Hexagonal Sc2Ni3Si from first principles

The starting structure is a calculated one from the Materials Cloud three-dimensional crystals database, as copied in the data set Massive Atomic Diversity.

Method
The geometry is from r2SCAN (our DFT code, 500 eV cutoff) under symmetry constraints. Single-point runs followed with the hybrid HSE06 (our DFT code). Values from PBEsol (our DFT code) and the machine-learned potential PET-OMat-S follow a separate relaxation.

Computing times, on virtual CPUs of a shared AMD EPYC server
Method | k-points | One run
r2SCAN (our DFT code) | 8×8×5 | 44 s on 1 CPU
r2SCAN (VASP) | 8×8×5 | not given
PBEsol (our DFT code) | 8×8×5 | 27 s on 1 CPU
r2SCAN+rVV10 (our DFT code) | 8×8×5 | 31 s on 1 CPU
HSE06 (our DFT code) | 8×8×5 | 41 s on 12 CPUs
HSE12 (our DFT code) | 8×8×5 | 51 s on 12 CPUs
PET-OMat-S | n/a | under 1 s on 1 CPU
One run is the wall time to compute the 12-atom cell from scratch, at fixed geometry with those k-points, plus any analysis of its bands, orbitals and charges, which differs between methods.

The properties listed below are for a state with no moment on Ni. HSE06 tends to make a metal's bands too wide and its moments too large, so a GGA is often nearer to measurement. The density of states is a broadened average over interpolated bands, and can be 20% or more from the value at the Fermi level itself.

Properties
Property | r2SCAN | HSE06 | PBEsol | PET-OMat-S
Formation energy (eV/atom) | −0.746 | n/a | −0.782 | −0.729
Volume per atom (Å³) | 13.62 | n/a | 13.41 | 13.82
Bulk modulus (GPa) | n/a | n/a | 158 | 140
Density of states within 0.4 eV of E_F (states/eV per atom) | 0.56 | 0.39 | 0.61 | n/a
Shear modulus (GPa) | n/a | n/a | 84 | 78
Debye temperature from elasticity (K) | n/a | n/a | 519 | 504
Highest phonon at Γ (cm⁻¹) | n/a | n/a | 391 | 377

It has no band gap in r2SCAN, and the states at the Fermi level are mainly Ni d and Sc d. It has none in HSE06 or HSE12 either.

Stability
At 0 K, PBEsol finds no imaginary vibration at the zone centre.

Structure
The crystal is hexagonal (P63/mmc). Its primitive cell in fractional coordinates:
a, b, c = 4.967, 4.967, 7.649 Å; α, β, γ = 90°, 90°, 120°
Si 0 0 0
Si 0 0 0.5
Sc 0.3333 0.6667 0.0594
Sc 0.6667 0.3333 0.9406
Sc 0.6667 0.3333 0.5594
Sc 0.3333 0.6667 0.4406
Ni 0.8322 0.6644 0.25
Ni 0.1678 0.3356 0.75
Ni 0.1678 0.8322 0.75
Ni 0.8322 0.1678 0.25
Ni 0.3356 0.1678 0.25
Ni 0.6644 0.8322 0.75